Relaxed structures: PbCdSTe

Hydrostatic pressure was applied to PbCdSTe. The atoms and the lattice relaxed at each pressure.

PbCdSTe (P4/mmm), unstable to distortion according to a learned potential, relaxed in PBE (Quantum ESPRESSO):
{"group": "P4/mmm", "cell": {"a": 4.417, "c": 5.873}, "sites": [["Cd", "1d", 0.5, 0.5, 0.5], ["Pb", "1a", 0, 0, 0], ["S", "1b", 0, 0, 0.5], ["Te", "1c", 0.5, 0.5, 0]]}

PbCdSTe (P4/mmm), at 0.5 GPa, relaxed in PBE (Quantum ESPRESSO):
{"group": "P4/mmm", "cell": {"a": 4.399, "c": 5.857}, "sites": [["Cd", "1d", 0.5, 0.5, 0.5], ["Pb", "1a", 0, 0, 0], ["S", "1b", 0, 0, 0.5], ["Te", "1c", 0.5, 0.5, 0]]}

PbCdSTe (P4/mmm), at 1 GPa, relaxed in PBE (Quantum ESPRESSO):
{"group": "P4/mmm", "cell": {"a": 4.382, "c": 5.842}, "sites": [["Cd", "1d", 0.5, 0.5, 0.5], ["Pb", "1a", 0, 0, 0], ["S", "1b", 0, 0, 0.5], ["Te", "1c", 0.5, 0.5, 0]]}

PbCdSTe (P4/mmm), at 2 GPa, relaxed in PBE (Quantum ESPRESSO):
{"group": "P4/mmm", "cell": {"a": 4.35, "c": 5.813}, "sites": [["Cd", "1d", 0.5, 0.5, 0.5], ["Pb", "1a", 0, 0, 0], ["S", "1b", 0, 0, 0.5], ["Te", "1c", 0.5, 0.5, 0]]}
